Ti5Pb3 (Cmmm)

Ti5Pb3 was built from Ti5In3 (Cmmm) by replacing In by Pb.

Method
The geometry is from PBEsol (VASP, 450 eV cutoff) under symmetry constraints. Single-point runs followed with MGGAC (VASP) and r2SCAN (VASP). Values from the machine-learned potential PET-OMat-S follow a separate relaxation.

Computing times, on virtual CPUs of a shared AMD EPYC server
Method | k-points | One run
PBEsol (VASP) | 7×7×9 | 2.1 min on 4 CPUs
MGGAC (VASP) | 7×7×9 | 2.5 min on 6 CPUs
r2SCAN (VASP) | 7×7×9 | 3 min on 6 CPUs
PET-OMat-S | n/a | under 1 s on 1 CPU
One run is the wall time to compute the 8-atom cell from scratch, at fixed geometry with those k-points, plus any analysis of its bands, orbitals and charges, which differs between methods.

The cell's proportions changed by 41% as it relaxed. A machine-learned potential finds that this structure, once disturbed, distorts and gains at least 40 meV per atom. MGGAC is a meta-GGA whose exchange comes from a model hole and depends on the kinetic energy density alone. The density of states is a broadened average over interpolated bands, and can be 20% or more from the value at the Fermi level itself. A review of the runs doubts the density of states from PBEsol (VASP) and r2SCAN (VASP), as the average over energy may be far from the value at the Fermi level itself, and can even change the other way.

Structure
The crystal is orthorhombic (Cmmm). Its primitive cell in extended XYZ format, in Å:
8
Lattice="4.7048 -3.4207 0 4.7048 3.4207 0 0 0 4.7116" pbc="T T T"
Ti 0 0 0
Ti 2.352 1.71 0
Ti 2.352 -1.71 0
Ti 4.705 -1.428 2.356
Ti 4.705 1.428 2.356
Pb 4.705 0 0
Pb 1.988 0 2.356
Pb 7.421 0 2.356

Properties
Property | Method and value
Formation energy (eV/atom) | PBEsol gives −0.041, PET-OMat-S gives 0.029
Volume per atom (Å³) | PBEsol gives 18.96, PET-OMat-S gives 19.84
Bulk modulus (GPa) | PET-OMat-S gives 92
Density of states at E_F (states/eV per atom) | PBEsol gives 1.16, MGGAC gives 1.04, r2SCAN gives 1.06

It has no band gap in PBEsol, and the states at the Fermi level are mainly Ti d.

Stability
At 0 K, PET-OMat-S finds it unstable, with imaginary vibration in a supercell of 64 atoms (down to 56i cm⁻¹).